Crystal record: Ru4PtNi (Pm)

Ru4PtNi was built from Ru4PtNi (Amm2; itself made from Ru by substitution) by rearranging the Ni and Pt atoms into a pattern of space group Pm.

We optimised the atoms and lattice with plane-wave r2SCAN in our DFT code, keeping the symmetry. We then ran the hybrid HSE06 (our DFT code) and the hybrid HSEsol (our DFT code) on the result. For comparison we relaxed it with the machine-learned potential MACE-MPA-0.

Computing times, on virtual CPUs of a shared AMD EPYC server
Method | k-points | One run
r2SCAN (our DFT code) | 6×7×5 | 3.1 min on 1 CPU
r2SCAN (VASP) | 6×7×5 | not given
r2SCAN+rVV10 (our DFT code) | 6×7×5 | 85 s on 2 CPUs
HSE06 (our DFT code) | 6×7×5 | 2.9 min on 8 CPUs
HSEsol (our DFT code) | 6×7×5 | 2.2 min on 8 CPUs
MACE-MPA-0 | n/a | under 1 s on 1 CPU
One run is the wall time to compute the 12-atom cell from scratch, at fixed geometry with those k-points, plus any analysis of its bands, orbitals and charges, which differs between methods.

The properties listed below are for a state with no moment on Ni. HSE06 tends to make a metal's bands too wide and its moments too large, so a GGA is often nearer to measurement. HSEsol tends to make a metal's bands too wide and its moments too large, so a GGA is often nearer to measurement. HSEsol is HSE06's screened hybrid on PBEsol in place of PBE. The density of states is a broadened average over interpolated bands, and can be 20% or more from the value at the Fermi level itself.

The crystal is monoclinic (Pm). Its primitive cell in fractional coordinates:
a, b, c = 5.413, 4.257, 7.086 Å; α, β, γ = 90°, 100.75°, 90°
Ni 0.0556 0.5 0.2272
Ni 0.7234 0.5 0.8859
Pt 0.5636 0.5 0.2207
Pt 0.2156 0.5 0.8886
Ru 0.933 0 0.7793
Ru 0.4546 0 0.7812
Ru 0.1085 0 0.4381
Ru 0.6105 0 0.4463
Ru 0.8861 0.5 0.5556
Ru 0.39 0.5 0.555
Ru 0.7911 0 0.1067
Ru 0.2681 0 0.1154

Property | r2SCAN | HSE06 | MACE-MPA-0 | HSEsol
Formation energy (eV/atom) | 0.086 | n/a | 0.070 | n/a
Volume per atom (Å³) | 13.37 | n/a | 13.66 | n/a
Density of states within 0.4 eV of E_F (states/eV per atom) | 1.13 | 0.80 | n/a | 0.80

It has no band gap in r2SCAN, and the states at the Fermi level are mainly Ru d. It has none in HSE06 or HSEsol either.

At 0 K, MACE-MPA-0 finds no imaginary vibration in a supercell of 48 atoms. In r2SCAN it is unstable against its elements.